Tetragonal Pb4HfTiSn2O12 from first principles

This crystal was built from Pb2TiSnO6 (P4mm; itself made from PbTiO3 by substitution) by replacing 50% of the Ti by Hf in an ordered pattern.

Structure relaxed by PBEsol in the program VASP. Also run on that structure: the hybrid HSEsol (VASP). Relaxed separately: the machine-learned potential MACE-MPA-0.

Computing times, on virtual CPUs of a shared server
Method | k-points | One run
PBEsol (VASP) | 4×4×4 | 3.1 min on 4 CPUs
LAK (VASP) | 4×4×4 | 5.3 min on 4 CPUs
HSEsol (VASP) | 2×2×2 | 7.2 min on 6 CPUs
MACE-MPA-0 | n/a | under 1 s on 1 CPU
One run is the wall time to compute the 20-atom cell from scratch, at fixed geometry with those k-points, plus any analysis of its bands, orbitals and charges, which differs between methods.

A machine-learned potential finds that this structure, once disturbed, distorts and gains at least 8 meV per atom. Spin-orbit coupling is left out of the properties listed below, though the crystal holds Pb.

Property | Method and value
Band gap (eV) | PBEsol gives 2.21, HSEsol gives 3.35
Formation energy (eV/atom) | PBEsol gives −2.007, MACE-MPA-0 gives −2.058
Volume per atom (Å³) | PBEsol gives 13.44, MACE-MPA-0 gives 13.98
Harmonic-mean electron mass (m_e) | PBEsol gives 0.385
Harmonic-mean hole mass (m_e) | PBEsol gives 0.76

In PBEsol the gap is indirect; the valence edge is mainly O p and Pb s.

At 0 K, MACE-MPA-0 finds it unstable, with imaginary vibration at the zone centre (down to 58i cm⁻¹).

data_Pb4HfTiSn2O12
_symmetry_space_group_name_H-M 'I4mm'
_symmetry_Int_Tables_number 107
_cell_length_a 5.72
_cell_length_b 5.72
_cell_length_c 16.425
_cell_angle_alpha 90
_cell_angle_beta 90
_cell_angle_gamma 90
loop_
_atom_site_label
_atom_site_fract_x
_atom_site_fract_y
_atom_site_fract_z
O1 0.2563 0.2563 0.1278
O2 0 0 0.2594
O3 0 0 0.7519
O4 0.2512 0.2512 0.3699
O5 0 0 0.51
O6 0 0 0.0097
Hf1 0 0 0.139
Ti1 0 0 0.6406
Sn1 0 0 0.3885
Sn2 0 0 0.8875
Pb1 0 0.5 0.0318
Pb2 0 0.5 0.2748